Relaxed structures: V2HfTa2C5

In V2HfTa2C5, one C atom in 20 (next to 3 Hf and 3 Ta) was replaced by B, N or Si. All runs used one cell of 40 atoms, in which the atoms and the lattice relaxed.

V2HfTa2C5 (R3m), relaxed in r2SCAN:
{"group": "R3m", "cell": {"a": 3.11, "c": 37.653}, "sites": [["C", "3a", 0, 0, 0.104], ["C", "3a", 0, 0, 0.3002], ["C", "3a", 0, 0, 0.499], ["C", "3a", 0, 0, 0.7027], ["C", "3a", 0, 0, 0.8939], ["Hf", "3a", 0, 0, 0.5963], ["Ta", "3a", 0, 0, 0.0015], ["Ta", "3a", 0, 0, 0.4034], ["V", "3a", 0, 0, 0.1955], ["V", "3a", 0, 0, 0.8035]]}

V2HfTa2C5 (R3m), relaxed in PBEsol:
{"group": "R3m", "cell": {"a": 3.091, "c": 37.418}, "sites": [["C", "3a", 0, 0, 0.1045], ["C", "3a", 0, 0, 0.3001], ["C", "3a", 0, 0, 0.499], ["C", "3a", 0, 0, 0.7028], ["C", "3a", 0, 0, 0.8935], ["Hf", "3a", 0, 0, 0.5962], ["Ta", "3a", 0, 0, 0.0015], ["Ta", "3a", 0, 0, 0.4035], ["V", "3a", 0, 0, 0.1955], ["V", "3a", 0, 0, 0.8034]]}

V2HfTa2C5 (R3m), relaxed in r2SCAN+SOC:
{"group": "R3m", "cell": {"a": 3.109, "c": 37.638}, "sites": [["C", "3a", 0, 0, 0.1061], ["C", "3a", 0, 0, 0.2973], ["C", "3a", 0, 0, 0.501], ["C", "3a", 0, 0, 0.6998], ["C", "3a", 0, 0, 0.896], ["Hf", "3a", 0, 0, 0.4037], ["Ta", "3a", 0, 0, 0.5966], ["Ta", "3a", 0, 0, 0.9985], ["V", "3a", 0, 0, 0.1965], ["V", "3a", 0, 0, 0.8045]]}

V2HfTa2C5 (R3m), relaxed in HSE06:
{"group": "R3m", "cell": {"a": 3.096, "c": 37.47}, "sites": [["C", "3a", 0, 0, 0.1045], ["C", "3a", 0, 0, 0.3001], ["C", "3a", 0, 0, 0.4989], ["C", "3a", 0, 0, 0.7029], ["C", "3a", 0, 0, 0.8932], ["Hf", "3a", 0, 0, 0.5961], ["Ta", "3a", 0, 0, 0.0016], ["Ta", "3a", 0, 0, 0.4036], ["V", "3a", 0, 0, 0.1952], ["V", "3a", 0, 0, 0.8037]]}

V2HfTa2C5 (R3m), relaxed in HISS:
{"group": "R3m", "cell": {"a": 3.084, "c": 37.321}, "sites": [["C", "3a", 0, 0, 0.1069], ["C", "3a", 0, 0, 0.297], ["C", "3a", 0, 0, 0.501], ["C", "3a", 0, 0, 0.6999], ["C", "3a", 0, 0, 0.8954], ["Hf", "3a", 0, 0, 0.404], ["Ta", "3a", 0, 0, 0.5962], ["Ta", "3a", 0, 0, 0.9984], ["V", "3a", 0, 0, 0.1962], ["V", "3a", 0, 0, 0.8049]]}

B substituting for C (next to 3 Hf and 3 Ta) in V2HfTa2C5 (R3m), 1 in 20, relaxed in r2SCAN:
{"group": "R3m", "cell": {"a": 6.233, "c": 37.693}, "sites": [["B", "3a", 0, 0, 0.3004], ["C", "3a", 0, 0, 0.1042], ["C", "3a", 0, 0, 0.4994], ["C", "3a", 0, 0, 0.703], ["C", "3a", 0, 0, 0.8932], ["C", "9b", 0.0008, 0.5004, 0.1042], ["C", "9b", 0.0015, 0.5008, 0.7029], ["C", "9b", 0.167, 0.334, 0.8321], ["C", "9b", 0.1671, 0.3342, 0.6337], ["C", "9b", 0.168, 0.3359, 0.227], ["Hf", "3a", 0, 0, 0.5972], ["Hf", "9b", 0.0023, 0.5011, 0.5958], ["Ta", "3a", 0, 0, 0.0016], ["Ta", "3a", 0, 0, 0.4028], ["Ta", "9b", 0.0003, 0.5001, 0.4042], ["Ta", "9b", 0.1672, 0.3344, 0.3349], ["V", "3a", 0, 0, 0.1937], ["V", "3a", 0, 0, 0.8048], ["V", "9b", 0.0109, 0.5054, 0.1959], ["V", "9b", 0.1749, 0.3497, 0.136]]}

B substituting for C (next to 3 Hf and 3 Ta) in V2HfTa2C5 (R3m), 1 in 20, relaxed in PBEsol:
{"group": "R3m", "cell": {"a": 6.195, "c": 37.454}, "sites": [["B", "3a", 0, 0, 0.3002], ["C", "3a", 0, 0, 0.1049], ["C", "3a", 0, 0, 0.4994], ["C", "3a", 0, 0, 0.7031], ["C", "3a", 0, 0, 0.8928], ["C", "9b", 0.0001, 0.5001, 0.1046], ["C", "9b", 0.0014, 0.5007, 0.703], ["C", "9b", 0.167, 0.334, 0.8321], ["C", "9b", 0.1671, 0.3342, 0.6336], ["C", "9b", 0.1675, 0.3351, 0.2267], ["Hf", "3a", 0, 0, 0.5969], ["Hf", "9b", 0.0027, 0.5013, 0.5956], ["Ta", "3a", 0, 0, 0.0014], ["Ta", "3a", 0, 0, 0.4033], ["Ta", "9b", 0.0002, 0.5001, 0.4043], ["Ta", "9b", 0.1676, 0.3351, 0.3351], ["V", "3a", 0, 0, 0.1941], ["V", "3a", 0, 0, 0.8042], ["V", "9b", 0.0097, 0.5048, 0.1957], ["V", "9b", 0.1739, 0.3477, 0.136]]}

B substituting for C (next to 3 Hf and 3 Ta) in V2HfTa2C5 (R3m), 1 in 20, relaxed in r2SCAN+SOC:
{"group": "R3m", "cell": {"a": 6.231, "c": 37.688}, "sites": [["B", "3a", 0, 0, 0.6997], ["C", "3a", 0, 0, 0.1067], ["C", "3a", 0, 0, 0.297], ["C", "3a", 0, 0, 0.5005], ["C", "3a", 0, 0, 0.8959], ["C", "9b", 0.0007, 0.5003, 0.5012], ["C", "9b", 0.0009, 0.5004, 0.6997], ["C", "9b", 0.0025, 0.5013, 0.1063], ["C", "9b", 0.167, 0.3341, 0.2292], ["C", "9b", 0.1674, 0.3349, 0.6304], ["Hf", "3a", 0, 0, 0.4028], ["Hf", "9b", 0.1678, 0.3356, 0.7376], ["Ta", "3a", 0, 0, 0.5972], ["Ta", "3a", 0, 0, 0.9985], ["Ta", "9b", 0.001, 0.5005, 0.9984], ["Ta", "9b", 0.1668, 0.3336, 0.9292], ["V", "3a", 0, 0, 0.1952], ["V", "3a", 0, 0, 0.8063], ["V", "9b", 0.0162, 0.5081, 0.1973], ["V", "9b", 0.1721, 0.3442, 0.1374]]}

B substituting for C (next to 3 Hf and 3 Ta) in V2HfTa2C5 (R3m), 1 in 20, relaxed in HSE06:
{"group": "R3m", "cell": {"a": 6.207, "c": 37.515}, "sites": [["B", "3a", 0, 0, 0.6997], ["C", "3a", 0, 0, 0.1075], ["C", "3a", 0, 0, 0.2967], ["C", "3a", 0, 0, 0.5003], ["C", "3a", 0, 0, 0.8953], ["C", "9b", 0.001, 0.5005, 0.5014], ["C", "9b", 0.0011, 0.5005, 0.6997], ["C", "9b", 0.0031, 0.5015, 0.107], ["C", "9b", 0.1673, 0.3345, 0.2287], ["C", "9b", 0.1675, 0.335, 0.6302], ["Hf", "3a", 0, 0, 0.4028], ["Hf", "9b", 0.1679, 0.3358, 0.7379], ["Ta", "3a", 0, 0, 0.5972], ["Ta", "3a", 0, 0, 0.9983], ["Ta", "9b", 0.0012, 0.5006, 0.9983], ["Ta", "9b", 0.1667, 0.3335, 0.9288], ["V", "3a", 0, 0, 0.1947], ["V", "3a", 0, 0, 0.8071], ["V", "9b", 0.0211, 0.5106, 0.1972], ["V", "9b", 0.1735, 0.347, 0.1377]]}

B substituting for C (next to 3 Hf and 3 Ta) in V2HfTa2C5 (R3m), 1 in 20, relaxed in HISS:
{"group": "R3m", "cell": {"a": 6.185, "c": 37.366}, "sites": [["B", "3a", 0, 0, 0.3003], ["C", "3a", 0, 0, 0.1047], ["C", "3a", 0, 0, 0.4999], ["C", "3a", 0, 0, 0.7034], ["C", "3a", 0, 0, 0.8924], ["C", "9b", 0.0019, 0.501, 0.1047], ["C", "9b", 0.002, 0.501, 0.7032], ["C", "9b", 0.1672, 0.3343, 0.6336], ["C", "9b", 0.1673, 0.3346, 0.8319], ["C", "9b", 0.1682, 0.3365, 0.2262], ["Hf", "3a", 0, 0, 0.5972], ["Hf", "9b", 0.0023, 0.5012, 0.5954], ["Ta", "3a", 0, 0, 0.0018], ["Ta", "3a", 0, 0, 0.4025], ["Ta", "9b", 0.1667, 0.3334, 0.7382], ["Ta", "9b", 0.1671, 0.3343, 0.3349], ["V", "3a", 0, 0, 0.1927], ["V", "3a", 0, 0, 0.8059], ["V", "9b", 0.0136, 0.5068, 0.1955], ["V", "9b", 0.1783, 0.3566, 0.1362]]}

N substituting for C (next to 3 Hf and 3 Ta) in V2HfTa2C5 (R3m), 1 in 20, relaxed in r2SCAN:
{"group": "R3m", "cell": {"a": 6.219, "c": 37.574}, "sites": [["C", "3a", 0, 0, 0.1039], ["C", "3a", 0, 0, 0.4992], ["C", "3a", 0, 0, 0.7025], ["C", "3a", 0, 0, 0.8942], ["C", "9b", 0.0001, 0.5001, 0.1041], ["C", "9b", 0.0003, 0.5001, 0.3001], ["C", "9b", 0.001, 0.5005, 0.894], ["C", "9b", 0.1667, 0.3335, 0.8323], ["C", "9b", 0.167, 0.3339, 0.0359], ["Hf", "3a", 0, 0, 0.5963], ["Hf", "9b", 0.0009, 0.5005, 0.596], ["N", "3a", 0, 0, 0.3], ["Ta", "3a", 0, 0, 0.0013], ["Ta", "3a", 0, 0, 0.4034], ["Ta", "9b", 0.0011, 0.5006, 0.4032], ["Ta", "9b", 0.1687, 0.3374, 0.3351], ["V", "3a", 0, 0, 0.1958], ["V", "3a", 0, 0, 0.8036], ["V", "9b", 0.0003, 0.5001, 0.8037], ["V", "9b", 0.1671, 0.3342, 0.529]]}

N substituting for C (next to 3 Hf and 3 Ta) in V2HfTa2C5 (R3m), 1 in 20, relaxed in PBEsol:
{"group": "R3m", "cell": {"a": 6.18, "c": 37.353}, "sites": [["C", "3a", 0, 0, 0.1044], ["C", "3a", 0, 0, 0.4992], ["C", "3a", 0, 0, 0.7026], ["C", "3a", 0, 0, 0.8938], ["C", "9b", 0.0001, 0.5, 0.1046], ["C", "9b", 0.0002, 0.5001, 0.3], ["C", "9b", 0.0007, 0.5004, 0.8936], ["C", "9b", 0.1667, 0.3335, 0.8324], ["C", "9b", 0.1669, 0.3338, 0.036], ["Hf", "3a", 0, 0, 0.5962], ["Hf", "9b", 0.0006, 0.5003, 0.596], ["N", "3a", 0, 0, 0.2999], ["Ta", "3a", 0, 0, 0.0013], ["Ta", "3a", 0, 0, 0.4036], ["Ta", "9b", 0.001, 0.5005, 0.4033], ["Ta", "9b", 0.1682, 0.3364, 0.335], ["V", "3a", 0, 0, 0.1958], ["V", "3a", 0, 0, 0.8034], ["V", "9b", 0.1667, 0.3334, 0.1368], ["V", "9b", 0.167, 0.3341, 0.529]]}

N substituting for C (next to 3 Hf and 3 Ta) in V2HfTa2C5 (R3m), 1 in 20, relaxed in r2SCAN+SOC:
{"group": "R3m", "cell": {"a": 6.216, "c": 37.564}, "sites": [["C", "3a", 0, 0, 0.1039], ["C", "3a", 0, 0, 0.4992], ["C", "3a", 0, 0, 0.7025], ["C", "3a", 0, 0, 0.8943], ["C", "9b", 0.0001, 0.5001, 0.104], ["C", "9b", 0.0002, 0.5001, 0.3001], ["C", "9b", 0.0009, 0.5005, 0.8941], ["C", "9b", 0.1667, 0.3335, 0.8323], ["C", "9b", 0.167, 0.3339, 0.0359], ["Hf", "3a", 0, 0, 0.5963], ["Hf", "9b", 0.0009, 0.5005, 0.596], ["N", "3a", 0, 0, 0.2999], ["Ta", "3a", 0, 0, 0.0013], ["Ta", "3a", 0, 0, 0.4034], ["Ta", "9b", 0.0011, 0.5006, 0.4031], ["Ta", "9b", 0.1687, 0.3374, 0.3351], ["V", "3a", 0, 0, 0.1958], ["V", "3a", 0, 0, 0.8036], ["V", "9b", 0.0003, 0.5001, 0.8037], ["V", "9b", 0.167, 0.334, 0.529]]}

N substituting for C (next to 3 Hf and 3 Ta) in V2HfTa2C5 (R3m), 1 in 20, relaxed in HISS:
{"group": "R3m", "cell": {"a": 6.169, "c": 37.238}, "sites": [["C", "3a", 0, 0, 0.1063], ["C", "3a", 0, 0, 0.2971], ["C", "3a", 0, 0, 0.5013], ["C", "3a", 0, 0, 0.8956], ["C", "9b", 0.0015, 0.5007, 0.8954], ["C", "9b", 0.002, 0.501, 0.2972], ["C", "9b", 0.1671, 0.3342, 0.8342], ["C", "9b", 0.1672, 0.3343, 0.0333], ["C", "9b", 0.1677, 0.3353, 0.4401], ["Hf", "3a", 0, 0, 0.4046], ["Hf", "9b", 0.1672, 0.3345, 0.7374], ["N", "3a", 0, 0, 0.7001], ["Ta", "3a", 0, 0, 0.5956], ["Ta", "3a", 0, 0, 0.9986], ["Ta", "9b", 0.0001, 0.5001, 0.5968], ["Ta", "9b", 0.0036, 0.5018, 0.9982], ["V", "3a", 0, 0, 0.1973], ["V", "3a", 0, 0, 0.8037], ["V", "9b", 0.0096, 0.5048, 0.8051], ["V", "9b", 0.1738, 0.3477, 0.5289]]}

Si substituting for C (next to 3 Hf and 3 Ta) in V2HfTa2C5 (R3m), 1 in 20, relaxed in r2SCAN:
{"group": "R3m", "cell": {"a": 6.273, "c": 38.054}, "sites": [["C", "3a", 0, 0, 0.1045], ["C", "3a", 0, 0, 0.4987], ["C", "3a", 0, 0, 0.7053], ["C", "3a", 0, 0, 0.8912], ["C", "9b", 0.0013, 0.5007, 0.1045], ["C", "9b", 0.0028, 0.5014, 0.7038], ["C", "9b", 0.1673, 0.3346, 0.8317], ["C", "9b", 0.168, 0.336, 0.6339], ["C", "9b", 0.1696, 0.3392, 0.2264], ["Hf", "3a", 0, 0, 0.5984], ["Hf", "9b", 0.0125, 0.5062, 0.5923], ["Si", "3a", 0, 0, 0.2996], ["Ta", "3a", 0, 0, 0.0012], ["Ta", "3a", 0, 0, 0.4037], ["Ta", "9b", 0.1672, 0.3345, 0.7379], ["Ta", "9b", 0.174, 0.348, 0.3379], ["V", "3a", 0, 0, 0.1925], ["V", "3a", 0, 0, 0.8053], ["V", "9b", 0.0183, 0.5092, 0.1952], ["V", "9b", 0.174, 0.3479, 0.1363]]}

Si substituting for C (next to 3 Hf and 3 Ta) in V2HfTa2C5 (R3m), 1 in 20, relaxed in PBEsol:
{"group": "R3m", "cell": {"a": 6.232, "c": 37.814}, "sites": [["C", "3a", 0, 0, 0.1052], ["C", "3a", 0, 0, 0.4987], ["C", "3a", 0, 0, 0.7054], ["C", "3a", 0, 0, 0.8905], ["C", "9b", 0.0007, 0.5003, 0.1049], ["C", "9b", 0.0027, 0.5013, 0.7039], ["C", "9b", 0.1672, 0.3345, 0.8318], ["C", "9b", 0.1679, 0.3358, 0.6337], ["C", "9b", 0.169, 0.3381, 0.2261], ["Hf", "3a", 0, 0, 0.5979], ["Hf", "9b", 0.0135, 0.5068, 0.5922], ["Si", "3a", 0, 0, 0.2994], ["Ta", "3a", 0, 0, 0.0012], ["Ta", "3a", 0, 0, 0.4039], ["Ta", "9b", 0.1672, 0.3345, 0.738], ["Ta", "9b", 0.1744, 0.3487, 0.338], ["V", "3a", 0, 0, 0.1929], ["V", "3a", 0, 0, 0.8048], ["V", "9b", 0.0168, 0.5084, 0.195], ["V", "9b", 0.1735, 0.3471, 0.1364]]}

Si substituting for C (next to 3 Hf and 3 Ta) in V2HfTa2C5 (R3m), 1 in 20, relaxed in r2SCAN+SOC:
{"group": "R3m", "cell": {"a": 6.27, "c": 38.039}, "sites": [["C", "3a", 0, 0, 0.1088], ["C", "3a", 0, 0, 0.2947], ["C", "3a", 0, 0, 0.5013], ["C", "3a", 0, 0, 0.8955], ["C", "9b", 0.0012, 0.5006, 0.5016], ["C", "9b", 0.0027, 0.5013, 0.6995], ["C", "9b", 0.0058, 0.5029, 0.1069], ["C", "9b", 0.1673, 0.3346, 0.2289], ["C", "9b", 0.1681, 0.3361, 0.6295], ["Hf", "3a", 0, 0, 0.4016], ["Hf", "9b", 0.1729, 0.3459, 0.741], ["Si", "3a", 0, 0, 0.7004], ["Ta", "3a", 0, 0, 0.5963], ["Ta", "3a", 0, 0, 0.9989], ["Ta", "9b", 0.0012, 0.5006, 0.5955], ["Ta", "9b", 0.0148, 0.5074, 0.9955], ["V", "3a", 0, 0, 0.1948], ["V", "3a", 0, 0, 0.8075], ["V", "9b", 0.0148, 0.5074, 0.197], ["V", "9b", 0.1757, 0.3514, 0.1382]]}

Si substituting for C (next to 3 Hf and 3 Ta) in V2HfTa2C5 (R3m), 1 in 20, relaxed in HSE06:
{"group": "R3m", "cell": {"a": 6.245, "c": 37.865}, "sites": [["C", "3a", 0, 0, 0.1097], ["C", "3a", 0, 0, 0.2945], ["C", "3a", 0, 0, 0.5013], ["C", "3a", 0, 0, 0.8949], ["C", "9b", 0.0015, 0.5007, 0.5017], ["C", "9b", 0.0029, 0.5015, 0.6995], ["C", "9b", 0.0068, 0.5034, 0.1075], ["C", "9b", 0.1673, 0.3346, 0.2284], ["C", "9b", 0.1681, 0.3362, 0.6293], ["Hf", "3a", 0, 0, 0.4014], ["Hf", "9b", 0.173, 0.346, 0.7414], ["Si", "3a", 0, 0, 0.7005], ["Ta", "3a", 0, 0, 0.5962], ["Ta", "3a", 0, 0, 0.9987], ["Ta", "9b", 0.0012, 0.5006, 0.5951], ["Ta", "9b", 0.0141, 0.5071, 0.9953], ["V", "3a", 0, 0, 0.1944], ["V", "3a", 0, 0, 0.8081], ["V", "9b", 0.0175, 0.5087, 0.1968], ["V", "9b", 0.1773, 0.3545, 0.1384]]}

Si substituting for C (next to 3 Hf and 3 Ta) in V2HfTa2C5 (R3m), 1 in 20, relaxed in HISS:
{"group": "R3m", "cell": {"a": 6.223, "c": 37.713}, "sites": [["C", "3a", 0, 0, 0.1097], ["C", "3a", 0, 0, 0.2944], ["C", "3a", 0, 0, 0.5014], ["C", "3a", 0, 0, 0.8949], ["C", "9b", 0.0014, 0.5007, 0.5017], ["C", "9b", 0.0033, 0.5016, 0.6995], ["C", "9b", 0.0079, 0.5039, 0.1076], ["C", "9b", 0.1672, 0.3344, 0.2283], ["C", "9b", 0.168, 0.3361, 0.6292], ["Hf", "3a", 0, 0, 0.4012], ["Hf", "9b", 0.1729, 0.3459, 0.7416], ["Si", "3a", 0, 0, 0.7006], ["Ta", "3a", 0, 0, 0.5959], ["Ta", "3a", 0, 0, 0.9988], ["Ta", "9b", 0.0012, 0.5006, 0.595], ["Ta", "9b", 0.0136, 0.5068, 0.9954], ["V", "3a", 0, 0, 0.1943], ["V", "3a", 0, 0, 0.8086], ["V", "9b", 0.0171, 0.5085, 0.1966], ["V", "9b", 0.178, 0.3561, 0.1384]]}
